Computed properties of RbKZn2Sb2 (P-3m1)

This crystal was derived from RbKZn2P2 (P-3m1) by replacing P by Sb.

The geometry is from HSE06 (VASP, 450 eV cutoff) under symmetry constraints. Values from r2SCAN (VASP), the machine-learned potential PET-OMAD-S and revTPSS (VASP) follow a separate relaxation.

Computing times, on virtual CPUs of a shared Intel Xeon server
Method | k-points | One run
HSE06 (VASP) | 5×5×2 | 7.6 min on 6 CPUs
r2SCAN (VASP) | 7×7×3 | 3.8 min on 1 CPU
revTPSS (VASP) | 7×7×3 | 4 min on 2 CPUs
M06-SX (VASP) | 4×4×2 | 9.4 min on 2 CPUs
PET-OMAD-S | n/a | under 1 s on 1 CPU
One run is the wall time to compute the 6-atom cell from scratch, at fixed geometry with those k-points, plus any analysis of its bands, orbitals and charges, which differs between methods. Semilocal runs correct the energies, forces and stresses of HSE06 (VASP) for a coarse k-mesh, and a single run's time leaves them out.

Spin-orbit coupling is left out of the properties listed below, though the crystal holds Sb.

The crystal is trigonal (P-3m1). Its primitive cell in extended XYZ format, in Å:
6
Lattice="4.5595 0 0 -2.2797 3.9486 0 0 0 11.0048" pbc="T T T"
Sb 0 2.632 8.171
Sb 2.28 1.316 2.834
K 0 0 5.502
Zn 0 2.632 2.857
Zn 2.28 1.316 8.148
Rb 0 0 0

At 0 K, PBEsol in the program Quantum ESPRESSO finds no imaginary vibration at the zone centre.

Property | HSE06 | r2SCAN | PET-OMAD-S | revTPSS
Band gap (eV) | 1.18 | 0.95 | n/a | 0.73
Formation energy (eV/atom) | −0.475 | −0.513 | −0.371 | −0.337
Volume per atom (Å³) | 33.02 | 32.44 | 31.47 | 31.62
Bulk modulus (GPa) | n/a | n/a | 27 | n/a
Harmonic-mean electron mass (m_e) | n/a | 0.077 | n/a | 0.064
Harmonic-mean hole mass (m_e) | n/a | 0.12 | n/a | 0.10
Shear modulus (GPa) | n/a | n/a | 19 | n/a

In HSE06 the gap is direct; the valence edge is mainly Sb p; the conduction edge is mainly Sb s and Zn s. All-electron LDA (VWN) in the program FLEUR disagrees on the band gap, giving 0.26 eV. vdW-DF3-opt2 typically makes a semiconductor's gap 1.2 eV too narrow. VdW-DF3-opt2 in the program Quantum ESPRESSO disagrees on the band gap, giving 0.40 eV.